Relaxed structures: Sc2V2GeSi

A uniaxial stress strained Sc2V2GeSi along [100]. Positive strain is tensile. The atoms and the rest of the lattice relaxed, so that the only stress is the imposed one.

Sc2V2GeSi (P4mm), -2% uniaxial strain along [100], spin-polarized, relaxed in PBE:
{"group": "Pmm2", "cell": {"a": 3.682, "b": 3.83, "c": 7.202}, "sites": [["Ge", "1a", 0, 0, 0.2484], ["Sc", "1a", 0, 0, 0.6529], ["Sc", "1d", 0.5, 0.5, 0.3523], ["Si", "1d", 0.5, 0.5, 0.755], ["V", "1b", 0, 0.5, 0.9996], ["V", "1c", 0.5, 0, 0.9918]]}

Sc2V2GeSi (P4mm), -1% uniaxial strain along [100], spin-polarized, relaxed in PBE:
{"group": "Pmm2", "cell": {"a": 3.719, "b": 3.795, "c": 7.2}, "sites": [["Ge", "1a", 0, 0, 0.2482], ["Sc", "1a", 0, 0, 0.653], ["Sc", "1d", 0.5, 0.5, 0.3522], ["Si", "1d", 0.5, 0.5, 0.7552], ["V", "1b", 0, 0.5, 0.9976], ["V", "1c", 0.5, 0, 0.9937]]}

Sc2V2GeSi (P4mm), +1% uniaxial strain along [100], spin-polarized, relaxed in PBE:
{"group": "Pmm2", "cell": {"a": 3.71, "b": 3.794, "c": 7.205}, "sites": [["Ge", "1a", 0, 0, 0.7518], ["Sc", "1a", 0, 0, 0.3472], ["Sc", "1d", 0.5, 0.5, 0.6476], ["Si", "1d", 0.5, 0.5, 0.2448], ["V", "1b", 0, 0.5, 0.0021], ["V", "1c", 0.5, 0, 0.0065]]}

Sc2V2GeSi (P4mm), +2% uniaxial strain along [100], spin-polarized, relaxed in PBE:
{"group": "Pmm2", "cell": {"a": 3.664, "b": 3.832, "c": 7.212}, "sites": [["Ge", "1a", 0, 0, 0.7517], ["Sc", "1a", 0, 0, 0.3475], ["Sc", "1d", 0.5, 0.5, 0.6473], ["Si", "1d", 0.5, 0.5, 0.2449], ["V", "1b", 0, 0.5, 0.9998], ["V", "1c", 0.5, 0, 0.0088]]}

Sc2V2GeSi (P4mm), +2% uniaxial strain along [100], other dimensions held, spin-polarized, relaxed in PBE:
{"group": "Pmm2", "cell": {"a": 3.757, "b": 3.832, "c": 7.199}, "sites": [["Ge", "1a", 0, 0, 0.7523], ["Sc", "1a", 0, 0, 0.3453], ["Sc", "1d", 0.5, 0.5, 0.6495], ["Si", "1d", 0.5, 0.5, 0.2442], ["V", "1b", 0, 0.5, 0.0025], ["V", "1c", 0.5, 0, 0.0062]]}
